Computed properties of MnFe2Pd3 (P4/mmm)

This crystal was modelled from MnFe2Ni3 (P4/mmm; itself made from NiFe by substitution) by replacing Ni by Pd.

VASP relaxed the cell in PBE, with PBE PAW potentials (Mn_pv, Fe, Pd), a 500 eV cutoff, Gaussian smearing of 0.1 eV. A copy was also relaxed with the machine-learned potential PET-OMat-S.

Computing times, on virtual CPUs of a shared server
Method | k-points | One run
PBE (VASP) | 15×15×4 | 1.9 min on 6 CPUs
PET-OMat-S | n/a | under 1 s on 1 CPU
One run is the wall time to compute the 6-atom cell from scratch, at fixed geometry with those k-points, plus any analysis of its bands, orbitals and charges, which differs between methods.

The density of states is a broadened average over interpolated bands, and can be 20% or more from the value at the Fermi level itself. The formation energy's elemental references include antiferromagnetic fcc Mn. The spins were started parallel, and another order may lie lower.

The crystal is tetragonal (P4/mmm). Its primitive cell in POSCAR format:
MnFe2Pd3
1.0
2.7689 0 0
0 2.7689 0
0 0 11.1295
Mn Fe Pd
1 2 3
Direct
0 0 0.5
0 0 0.8347
0 0 0.1653
0.5 0.5 0
0.5 0.5 0.3299
0.5 0.5 0.6701

Property | PBE | PET-OMat-S
Formation energy (eV/atom) | −0.077 | −0.093
Spin moment per atom (μB) | 1.81 | n/a
Volume per atom (Å³) | 14.22 | 14.21
Bulk modulus (GPa) | n/a | 123
Density of states at E_F (states/eV per atom) | 0.73 | n/a

It has no band gap in PBE, and the states at the Fermi level are mainly Fe d and Pd d.

At 0 K, PET-OMat-S finds no imaginary vibration in a supercell of 24 atoms.